Crystal record: Cs2Hg3Ti2S8 (P-1)

Cs2Hg3Ti2S8 was built from Cs2Hg3Sn2S8 (P-1) by replacing Sn by Ti.

How was it computed?
The geometry is from HSE06 (420 eV cutoff) under symmetry constraints. Values from r2SCAN and the machine-learned potential MACE-MPA-0 follow a separate relaxation.

Computing times, on virtual CPUs of a shared Intel Xeon server
Method | k-points | One run
HSE06 | 2×2×2 | 5.1 min on 1 CPU
r2SCAN | 4×4×3 | 4.2 min on 2 CPUs
r2SCAN+rVV10 | 4×4×3 | 3.6 min on 2 CPUs
HSE12s | 3×3×2 | 3.6 min on 4 CPUs
MACE-MPA-0 | n/a | 1.2 s on 1 CPU
One run is the wall time to compute the 15-atom cell from scratch, at fixed geometry with those k-points, plus any analysis of its bands, orbitals and charges, which differs between methods. Semilocal runs correct the energies, forces and stresses of HSE06 and HSE12s for a coarse k-mesh, and a single run's time leaves them out.

Spin-orbit coupling is left out of the properties listed below, though the crystal holds Hg. The formation energy's elemental references include the S8 molecule. The HSE06 k-mesh is coarse, which can put its gap about 0.1 eV off.

Where are the atoms?
{"space_group": "P-1 (No. 2)", "abc_angstrom": [6.647, 8.007, 9.299], "angles": [106.49, 93.1, 107.05], "sites": [["S", "2i", 0.0033, 0.7157, 0.0215], ["S", "2i", 0.1901, 0.6538, 0.3735], ["S", "2i", 0.2004, 0.1245, 0.3812], ["S", "2i", 0.4358, 0.0926, 0.8313], ["Ti", "2i", 0.2373, 0.8549, 0.2428], ["Cs", "2i", 0.6154, 0.4498, 0.2395], ["Hg", "1a", 0, 0, 0], ["Hg", "2i", 0.7827, 0.063, 0.415]]}

What does the calculation predict?
Property | HSE06 | r2SCAN | MACE-MPA-0
Band gap (eV) | 2.82 | 2.02 | n/a
Formation energy (eV/atom) | −0.999 | −1.057 | −0.855
Volume per atom (Å³) | 29.90 | 28.95 | 31.42
Bulk modulus (GPa) | n/a | n/a | 10
Shear modulus (GPa) | n/a | n/a | 5

In HSE06 the gap is indirect.

What is known of its stability?
At 0 K, HSE06 finds no imaginary vibration at the zone centre.